Relaxed structures: TaNb3O10

In TaNb3O10, one O atom in 20 (site 2 of 10) was replaced by F or S. All runs used one cell of 28 atoms, in which the atoms and the lattice relaxed.

TaNb3O10 (P1), relaxed in r2SCAN:
28
Lattice="6.4608 1.9135 0.0109 -0.0005 7.6559 0 -0.1037 3.828 7.9038" pbc="T T T"
O 2.389 1.914 0.024
O 2.389 5.742 0.024
O 6.452 5.743 0.023
O 6.452 9.571 0.023
Nb 1.879 3.828 0.23
Nb 1.879 7.656 0.23
O 4.506 5.741 1.944
O 4.506 9.569 1.944
O 1.898 3.827 2.026
O 1.898 7.655 2.026
Nb 4.542 5.742 3.72
Nb 4.542 9.57 3.72
O -0.044 3.829 3.943
O 4.006 3.828 3.947
O -0.044 7.657 3.943
O 4.006 7.656 3.947
O 2.325 5.742 3.969
O 2.325 9.569 3.969
Ta 1.856 3.828 4.182
Ta 1.856 7.656 4.182
O 4.461 5.741 5.886
O 4.461 9.569 5.886
O 1.839 3.827 5.987
O 1.839 7.655 5.987
Nb 4.465 5.742 7.668
Nb 4.464 9.57 7.668
O 3.973 7.656 7.9
O 3.973 11.484 7.9

TaNb3O10 (P1), relaxed in r2SCAN+D3(BJ):
28
Lattice="6.4517 1.9103 0.0116 0.0001 7.641 0.0001 -0.1024 3.8206 7.8828" pbc="T T T"
O 2.385 1.91 0.024
O 6.443 1.915 0.026
O 2.385 5.731 0.024
O 6.443 5.735 0.026
Nb 1.876 3.821 0.227
Nb 1.876 7.641 0.227
O 4.499 5.728 1.935
O 4.499 9.549 1.935
O 1.897 3.819 2.025
O 1.897 7.639 2.025
Nb 4.537 5.731 3.713
Nb 4.537 9.552 3.713
O -0.043 3.824 3.932
O 4.003 3.821 3.938
O -0.043 7.645 3.932
O 4.003 7.641 3.938
O 2.324 5.731 3.959
O 2.324 9.551 3.959
Ta 1.854 3.821 4.169
Ta 1.854 7.641 4.169
O 4.456 5.728 5.868
O 4.456 9.549 5.868
O 1.837 3.819 5.975
O 1.837 7.639 5.975
Nb 4.459 5.731 7.65
Nb 4.459 9.552 7.65
O 3.968 7.641 7.88
O 3.969 11.462 7.88

TaNb3O10 (P1), relaxed in HISS:
28
Lattice="6.4152 1.9064 0.0156 0.0004 7.6242 0.0004 -0.0968 3.8125 7.8284" pbc="T T T"
O 2.378 1.906 0.033
O 6.407 1.912 0.024
O 2.379 5.718 0.033
O 6.408 5.724 0.024
Nb 1.867 3.813 0.22
Nb 1.867 7.625 0.221
O 4.487 5.715 1.937
O 4.487 9.528 1.938
O 1.879 3.81 1.999
O 1.879 7.622 1.999
Nb 4.509 5.718 3.693
Nb 4.509 9.53 3.693
O -0.046 3.816 3.911
O 3.98 3.812 3.907
O 2.323 5.718 3.933
O -0.046 7.628 3.911
O 3.98 7.624 3.907
O 2.323 9.53 3.933
Ta 1.845 3.813 4.134
Ta 1.845 7.625 4.134
O 4.435 5.716 5.844
O 4.436 9.528 5.844
O 1.831 3.811 5.93
O 1.831 7.623 5.93
Nb 4.438 5.719 7.604
Nb 4.438 9.531 7.604
O 3.946 7.625 7.826
O 3.946 11.437 7.826

F substituting for O (site 2 of 10) in TaNb3O10 (P1), 1 in 20, relaxed in r2SCAN:
28
Lattice="6.5115 1.9131 0.0324 0.0006 7.6505 0.0002 -0.0775 3.8255 7.8315" pbc="T T T"
O 2.416 1.913 0.015
Nb 4.605 1.912 0.133
Nb 1.885 3.827 0.131
Nb 1.882 7.649 0.123
O 4.58 5.738 1.939
O 1.903 3.829 1.978
O 1.902 7.648 1.961
O 4.579 9.564 1.965
Nb 4.583 5.736 3.744
O 4.057 3.833 3.925
O 2.37 5.737 3.908
O -0.029 7.65 3.896
O 4.057 7.644 3.927
O 2.358 9.565 3.919
Nb 4.599 9.566 3.944
Ta 1.863 3.824 4.048
O 6.458 5.74 3.967
Ta 1.877 7.652 4.05
O 1.884 3.832 5.891
F 4.484 5.738 5.866
O 1.869 7.645 5.893
O 4.538 9.564 5.855
Nb 4.536 9.563 7.74
O 6.413 5.739 7.814
O 4.043 7.645 7.822
O 2.337 9.564 7.831
O 4.041 11.482 7.825
O 6.428 9.564 7.852

F substituting for O (site 2 of 10) in TaNb3O10 (P1), 1 in 20, relaxed in PBEsol (doubtful: it relaxed to a cell whose proportions differ from the given one's by over 8%):
28
Lattice="6.4943 1.9127 0.0357 0.0012 7.6468 0.0002 -0.0729 3.8236 7.8076" pbc="T T T"
O 2.412 1.912 0.013
Nb 4.587 1.912 0.137
Nb 1.885 3.825 0.108
Nb 1.882 7.645 0.102
O 4.565 5.735 1.94
O 1.901 3.826 1.971
O 1.9 7.645 1.957
O 4.562 9.559 1.968
Nb 4.57 5.734 3.749
O 4.052 3.832 3.919
O 2.371 5.734 3.901
O -0.03 7.646 3.889
O 4.055 7.64 3.92
O 2.361 9.56 3.909
Nb 4.584 9.561 3.941
Ta 1.865 3.823 4.013
O 6.442 5.737 3.955
Ta 1.878 7.648 4.016
O 4.524 9.56 5.847
O 1.876 3.828 5.876
F 4.482 5.734 5.855
O 1.868 7.644 5.877
Nb 4.523 9.559 7.735
O 6.398 5.737 7.804
O 4.038 7.641 7.801
O 2.337 9.559 7.81
O 6.414 9.56 7.833
O 4.036 11.478 7.806

F substituting for O (site 2 of 10) in TaNb3O10 (P1), 1 in 20, relaxed in r2SCAN+D3(BJ):
28
Lattice="6.5026 1.9098 0.0334 0.0008 7.6367 0.0002 -0.0761 3.8186 7.8164" pbc="T T T"
O 2.413 1.909 0.016
Nb 4.599 1.909 0.133
Nb 1.882 3.82 0.126
Nb 1.879 7.635 0.118
O 4.576 5.728 1.937
O 1.9 3.822 1.975
O 1.898 7.634 1.958
O 4.575 9.547 1.964
Nb 4.577 5.726 3.741
O 4.053 3.826 3.92
O 2.368 5.727 3.9
O -0.028 7.636 3.891
O 4.054 7.63 3.921
O 2.356 9.548 3.911
Nb 4.594 9.548 3.938
Ta 1.861 3.818 4.035
O 6.45 5.73 3.965
Ta 1.875 7.638 4.038
O 4.531 9.546 5.846
O 1.885 3.825 5.881
F 4.474 5.727 5.857
O 1.869 7.631 5.883
Nb 4.53 9.546 7.729
O 6.405 5.729 7.796
O 4.039 7.631 7.807
O 2.335 9.546 7.816
O 6.421 9.548 7.837
O 4.036 11.462 7.812

S substituting for O (site 2 of 10) in TaNb3O10 (P1), 1 in 20, relaxed in r2SCAN:
28
Lattice="6.5509 2.1659 0.0288 0.3 7.6476 -0.0429 0.0825 3.7737 7.9046" pbc="T T T"
O 2.539 2.06 0.023
Nb 4.664 2.054 0.052
O 4.304 7.677 0.11
Nb 1.992 3.996 0.162
Nb 2.135 7.836 0.223
O 6.539 2.578 0.305
O 4.765 5.635 1.891
O 4.973 9.407 1.947
O 2.055 4.003 1.95
O 2.256 7.79 2.031
Nb 4.798 5.876 3.655
O 6.674 6.325 3.733
O 4.091 3.867 3.79
Nb 4.933 9.682 3.795
O 2.65 9.707 3.937
O 6.788 9.862 3.932
O 2.642 5.876 3.974
O 4.292 7.733 3.974
Ta 1.969 4.005 4.143
Ta 2.153 7.808 4.132
O 4.826 9.595 5.84
S 5.45 5.044 5.934
O 2.113 7.778 5.941
O 1.895 4.009 5.958
Nb 4.861 9.647 7.67
O 4.25 7.692 7.788
O 2.6 9.668 7.865
O 6.729 9.747 7.887

S substituting for O (site 2 of 10) in TaNb3O10 (P1), 1 in 20, relaxed in PBEsol (doubtful: it relaxed to a cell whose proportions differ from the given one's by over 8%):
28
Lattice="6.5431 2.1719 0.0359 0.3082 7.6429 -0.0373 0.0938 3.7765 7.8457" pbc="T T T"
O 2.536 2.064 0.01
Nb 4.651 2.052 0.064
Nb 1.998 3.998 0.142
O 4.305 7.679 0.119
Nb 2.139 7.837 0.19
O 6.531 2.578 0.28
O 2.055 4.005 1.946
O 4.782 5.617 1.896
O 4.986 9.403 1.935
O 2.252 7.799 2.017
Nb 4.799 5.879 3.669
O 6.668 6.356 3.728
O 4.092 3.875 3.77
Nb 4.933 9.685 3.801
O 2.666 9.713 3.908
O 6.786 9.867 3.913
O 2.655 5.884 3.96
O 4.296 7.738 3.96
Ta 1.974 4.014 4.092
Ta 2.161 7.817 4.08
O 4.839 9.595 5.812
O 1.898 4 5.924
S 5.465 5.005 5.891
O 2.112 7.798 5.905
O 4.258 7.693 7.729
Nb 4.868 9.647 7.657
O 2.626 9.671 7.823
O 6.738 9.757 7.844

S substituting for O (site 2 of 10) in TaNb3O10 (P1), 1 in 20, relaxed in r2SCAN+D3(BJ):
28
Lattice="6.5569 2.2092 0.0342 0.3566 7.63 -0.0388 0.1161 3.7681 7.844" pbc="T T T"
O 2.56 2.082 0.011
Nb 4.674 2.061 0.062
Nb 2.02 4.019 0.149
O 4.349 7.673 0.113
Nb 2.176 7.853 0.196
O 6.532 2.662 0.294
O 2.081 4.03 1.944
O 4.831 5.606 1.9
O 5.054 9.382 1.927
O 2.303 7.816 2.013
Nb 4.843 5.882 3.665
O 6.701 6.421 3.719
O 4.11 3.874 3.771
Nb 5.002 9.679 3.793
O 2.707 9.721 3.908
O 6.849 9.882 3.899
O 2.697 5.894 3.953
O 4.331 7.74 3.957
Ta 1.987 4.034 4.097
Ta 2.205 7.827 4.086
O 4.903 9.574 5.805
O 1.926 4.04 5.921
S 5.543 5 5.893
O 2.151 7.806 5.9
Nb 4.938 9.64 7.645
O 4.294 7.694 7.723
O 2.666 9.68 7.812
O 6.799 9.765 7.84

S substituting for O (site 2 of 10) in TaNb3O10 (P1), 1 in 20, relaxed in HISS:
28
Lattice="6.4782 2.1098 0.0262 0.2426 7.6132 -0.0461 0.0528 3.7538 7.891" pbc="T T T"
O 2.49 2.033 0.044
Nb 4.607 2.038 0.046
O 4.215 7.639 0.108
Nb 1.944 3.952 0.17
Nb 2.077 7.774 0.239
O 6.476 2.476 0.319
O 2.003 3.961 1.933
O 4.66 5.63 1.869
O 2.181 7.723 2.021
O 4.843 9.373 1.956
Nb 4.705 5.814 3.605
O 6.574 6.162 3.72
O 4.04 3.833 3.774
Nb 4.814 9.605 3.764
O 4.214 7.669 3.947
O 2.587 9.625 3.932
O 6.656 9.752 3.933
O 2.573 5.818 3.956
Ta 1.935 3.945 4.145
Ta 2.083 7.731 4.137
O 4.704 9.551 5.831
O 1.856 3.957 5.94
S 5.301 5.062 5.931
O 2.056 7.703 5.929
Nb 4.735 9.594 7.625
O 4.167 7.644 7.789
O 2.525 9.599 7.853
O 6.593 9.674 7.863
